Relaxed structures: Nb4B2SnS

In Nb4B2SnS, every B atom was replaced by C or N. Each began in the structure of Nb4B2SnS, and the atoms and the lattice relaxed within its symmetry.

Nb4B2SnS (P-6m2), relaxed in rVV10 (VASP):
{"group": "P-6m2", "cell": {"a": 3.361, "c": 12.858}, "sites": [["B", "2h", "1/3", "2/3", 0.2695], ["Nb", "2g", 0, 0, 0.1792], ["Nb", "2i", "2/3", "1/3", 0.3646], ["S", "1b", 0, 0, 0.5], ["Sn", "1e", "2/3", "1/3", 0]]}

Nb4B2SnS (P-6m2), relaxed in TM (VASP):
{"group": "P-6m2", "cell": {"a": 3.303, "c": 12.748}, "sites": [["B", "2h", "1/3", "2/3", 0.2695], ["Nb", "2g", 0, 0, 0.1783], ["Nb", "2i", "2/3", "1/3", 0.3656], ["S", "1b", 0, 0, 0.5], ["Sn", "1e", "2/3", "1/3", 0]]}

Nb4B2SnS (P-6m2), relaxed in MS2 (VASP):
{"group": "P-6m2", "cell": {"a": 3.328, "c": 12.718}, "sites": [["B", "2h", "1/3", "2/3", 0.2683], ["Nb", "2g", 0, 0, 0.1768], ["Nb", "2i", "2/3", "1/3", 0.3648], ["S", "1b", 0, 0, 0.5], ["Sn", "1e", "2/3", "1/3", 0]]}

Nb4B2SnS (P-6m2), relaxed in HSE06 (our DFT code):
{"group": "P-6m2", "cell": {"a": 3.318, "c": 12.648}, "sites": [["B", "2h", "1/3", "2/3", 0.2695], ["Nb", "2g", 0, 0, 0.1794], ["Nb", "2i", "2/3", "1/3", 0.3658], ["S", "1b", 0, 0, 0.5], ["Sn", "1e", "2/3", "1/3", 0]]}

Nb4B2SnS (P-6m2), relaxed in HSE12+SOC (our DFT code):
{"group": "P-6m2", "cell": {"a": 3.318, "c": 12.604}, "sites": [["B", "2h", "1/3", "2/3", 0.2692], ["Nb", "2g", 0, 0, 0.1793], ["Nb", "2i", "2/3", "1/3", 0.3655], ["S", "1b", 0, 0, 0.5], ["Sn", "1e", "2/3", "1/3", 0]]}

Nb4B2SnS (P-6m2), relaxed in LDA (SIESTA):
{"group": "P-6m2", "cell": {"a": 3.288, "c": 12.596}, "sites": [["B", "2h", "1/3", "2/3", 0.2698], ["Nb", "2g", 0, 0, 0.1783], ["Nb", "2i", "2/3", "1/3", 0.3669], ["S", "1b", 0, 0, 0.5], ["Sn", "1e", "2/3", "1/3", 0]]}

Nb4C2SnS (P-6m2), relaxed in rVV10 (VASP):
{"group": "P-6m2", "cell": {"a": 3.322, "c": 12.807}, "sites": [["C", "2h", "1/3", "2/3", 0.2696], ["Nb", "2g", 0, 0, 0.1842], ["Nb", "2i", "2/3", "1/3", 0.3594], ["S", "1b", 0, 0, 0.5], ["Sn", "1e", "2/3", "1/3", 0]]}

Nb4C2SnS (P-6m2), relaxed in TM (VASP):
{"group": "P-6m2", "cell": {"a": 3.259, "c": 12.711}, "sites": [["C", "2h", "1/3", "2/3", 0.2693], ["Nb", "2g", 0, 0, 0.1834], ["Nb", "2i", "2/3", "1/3", 0.36], ["S", "1b", 0, 0, 0.5], ["Sn", "1e", "2/3", "1/3", 0]]}

Nb4C2SnS (P-6m2), relaxed in MS2 (VASP):
{"group": "P-6m2", "cell": {"a": 3.286, "c": 12.696}, "sites": [["C", "2h", "1/3", "2/3", 0.2684], ["Nb", "2g", 0, 0, 0.182], ["Nb", "2i", "2/3", "1/3", 0.3596], ["S", "1b", 0, 0, 0.5], ["Sn", "1e", "2/3", "1/3", 0]]}

Nb4C2SnS (P-6m2), relaxed in HSE06 (our DFT code):
{"group": "P-6m2", "cell": {"a": 3.267, "c": 12.643}, "sites": [["C", "2h", "1/3", "2/3", 0.2697], ["Nb", "2g", 0, 0, 0.1849], ["Nb", "2i", "2/3", "1/3", 0.3598], ["S", "1b", 0, 0, 0.5], ["Sn", "1e", "2/3", "1/3", 0]]}

Nb4C2SnS (P-6m2), relaxed in HSE12+SOC (our DFT code):
{"group": "P-6m2", "cell": {"a": 3.266, "c": 12.607}, "sites": [["C", "2h", "1/3", "2/3", 0.2695], ["Nb", "2g", 0, 0, 0.1847], ["Nb", "2i", "2/3", "1/3", 0.3594], ["S", "1b", 0, 0, 0.5], ["Sn", "1e", "2/3", "1/3", 0]]}

Nb4C2SnS (P-6m2), relaxed in LDA (SIESTA):
{"group": "P-6m2", "cell": {"a": 3.242, "c": 12.573}, "sites": [["C", "2h", "1/3", "2/3", 0.2694], ["Nb", "2g", 0, 0, 0.1835], ["Nb", "2i", "2/3", "1/3", 0.3617], ["S", "1b", 0, 0, 0.5], ["Sn", "1e", "2/3", "1/3", 0]]}

Nb4N2SnS (P-6m2), relaxed in PBEsol (our DFT code):
{"group": "P-6m2", "cell": {"a": 3.268, "c": 12.319}, "sites": [["N", "2h", "1/3", "2/3", 0.2662], ["Nb", "2g", 0, 0, 0.1862], ["Nb", "2i", "2/3", "1/3", 0.3601], ["S", "1b", 0, 0, 0.5], ["Sn", "1e", "2/3", "1/3", 0]]}

Nb4N2SnS (P-6m2), relaxed in rVV10 (VASP):
{"group": "P-6m2", "cell": {"a": 3.363, "c": 12.411}, "sites": [["N", "2h", "1/3", "2/3", 0.2669], ["Nb", "2g", 0, 0, 0.187], ["Nb", "2i", "2/3", "1/3", 0.357], ["S", "1b", 0, 0, 0.5], ["Sn", "1e", "2/3", "1/3", 0]]}

Nb4N2SnS (P-6m2), relaxed in TM (VASP):
{"group": "P-6m2", "cell": {"a": 3.282, "c": 12.392}, "sites": [["N", "2h", "1/3", "2/3", 0.2663], ["Nb", "2g", 0, 0, 0.1854], ["Nb", "2i", "2/3", "1/3", 0.3582], ["S", "1b", 0, 0, 0.5], ["Sn", "1e", "2/3", "1/3", 0]]}

Nb4N2SnS (P-6m2), relaxed in MS2 (VASP):
{"group": "P-6m2", "cell": {"a": 3.328, "c": 12.301}, "sites": [["N", "2h", "1/3", "2/3", 0.2661], ["Nb", "2g", 0, 0, 0.1852], ["Nb", "2i", "2/3", "1/3", 0.3569], ["S", "1b", 0, 0, 0.5], ["Sn", "1e", "2/3", "1/3", 0]]}

Nb4N2SnS (P-6m2), relaxed in HSE06 (our DFT code):
{"group": "P-6m2", "cell": {"a": 3.322, "c": 12.138}, "sites": [["N", "2h", "1/3", "2/3", 0.268], ["Nb", "2g", 0, 0, 0.1893], ["Nb", "2i", "2/3", "1/3", 0.3559], ["S", "1b", 0, 0, 0.5], ["Sn", "1e", "2/3", "1/3", 0]]}

Nb4N2SnS (P-6m2), relaxed in HSE12+SOC (our DFT code):
{"group": "P-6m2", "cell": {"a": 3.323, "c": 12.103}, "sites": [["N", "2h", "1/3", "2/3", 0.2682], ["Nb", "2g", 0, 0, 0.1894], ["Nb", "2i", "2/3", "1/3", 0.3551], ["S", "1b", 0, 0, 0.5], ["Sn", "1e", "2/3", "1/3", 0]]}

Nb4N2SnS (P-6m2), relaxed in LDA (SIESTA):
{"group": "P-6m2", "cell": {"a": 3.262, "c": 12.235}, "sites": [["N", "2h", "1/3", "2/3", 0.266], ["Nb", "2g", 0, 0, 0.1862], ["Nb", "2i", "2/3", "1/3", 0.3606], ["S", "1b", 0, 0, 0.5], ["Sn", "1e", "2/3", "1/3", 0]]}

Nb4N2SnS (P-6m2), held on the lattice of Nb4B2SnS, relaxed in r2SCAN (our DFT code):
{"group": "P-6m2", "cell": {"a": 3.339, "c": 12.709}, "sites": [["N", "2h", "1/3", "2/3", 0.2704], ["Nb", "2g", 0, 0, 0.1904], ["Nb", "2i", "2/3", "1/3", 0.3546], ["S", "1b", 0, 0, 0.5], ["Sn", "1e", "2/3", "1/3", 0]]}

Nb4N2SnS (P-6m2), held on the lattice of Nb4B2SnS, relaxed in PBEsol (our DFT code):
{"group": "P-6m2", "cell": {"a": 3.302, "c": 12.662}, "sites": [["N", "2h", "1/3", "2/3", 0.2679], ["Nb", "2g", 0, 0, 0.1895], ["Nb", "2i", "2/3", "1/3", 0.3586], ["S", "1b", 0, 0, 0.5], ["Sn", "1e", "2/3", "1/3", 0]]}

Nb4N2SnS (P-6m2), held on the lattice of Nb4B2SnS, relaxed in rVV10 (VASP):
{"group": "P-6m2", "cell": {"a": 3.362, "c": 12.853}, "sites": [["N", "2h", "1/3", "2/3", 0.2682], ["Nb", "2g", 0, 0, 0.1887], ["Nb", "2i", "2/3", "1/3", 0.3564], ["S", "1b", 0, 0, 0.5], ["Sn", "1e", "2/3", "1/3", 0]]}

Nb4N2SnS (P-6m2), held on the lattice of Nb4B2SnS, relaxed in TM (VASP):
{"group": "P-6m2", "cell": {"a": 3.304, "c": 12.743}, "sites": [["N", "2h", "1/3", "2/3", 0.2676], ["Nb", "2g", 0, 0, 0.1874], ["Nb", "2i", "2/3", "1/3", 0.3568], ["S", "1b", 0, 0, 0.5], ["Sn", "1e", "2/3", "1/3", 0]]}

Nb4N2SnS (P-6m2), held on the lattice of Nb4B2SnS, relaxed in MS2 (VASP):
{"group": "P-6m2", "cell": {"a": 3.328, "c": 12.715}, "sites": [["N", "2h", "1/3", "2/3", 0.267], ["Nb", "2g", 0, 0, 0.1864], ["Nb", "2i", "2/3", "1/3", 0.3562], ["S", "1b", 0, 0, 0.5], ["Sn", "1e", "2/3", "1/3", 0]]}

Nb4N2SnS (P-6m2), held on the lattice of Nb4B2SnS, relaxed in HSE06 (our DFT code):
{"group": "P-6m2", "cell": {"a": 3.317, "c": 12.651}, "sites": [["N", "2h", "1/3", "2/3", 0.2703], ["Nb", "2g", 0, 0, 0.1922], ["Nb", "2i", "2/3", "1/3", 0.3553], ["S", "1b", 0, 0, 0.5], ["Sn", "1e", "2/3", "1/3", 0]]}

Nb4N2SnS (P-6m2), held on the lattice of Nb4B2SnS, relaxed in HSE12+SOC (our DFT code):
{"group": "P-6m2", "cell": {"a": 3.318, "c": 12.605}, "sites": [["N", "2h", "1/3", "2/3", 0.2709], ["Nb", "2g", 0, 0, 0.1922], ["Nb", "2i", "2/3", "1/3", 0.3541], ["S", "1b", 0, 0, 0.5], ["Sn", "1e", "2/3", "1/3", 0]]}

Nb4N2SnS (P-6m2), held on the lattice of Nb4B2SnS, relaxed in LDA (SIESTA):
{"group": "P-6m2", "cell": {"a": 3.287, "c": 12.597}, "sites": [["N", "2h", "1/3", "2/3", 0.2676], ["Nb", "2g", 0, 0, 0.189], ["Nb", "2i", "2/3", "1/3", 0.3597], ["S", "1b", 0, 0, 0.5], ["Sn", "1e", "2/3", "1/3", 0]]}
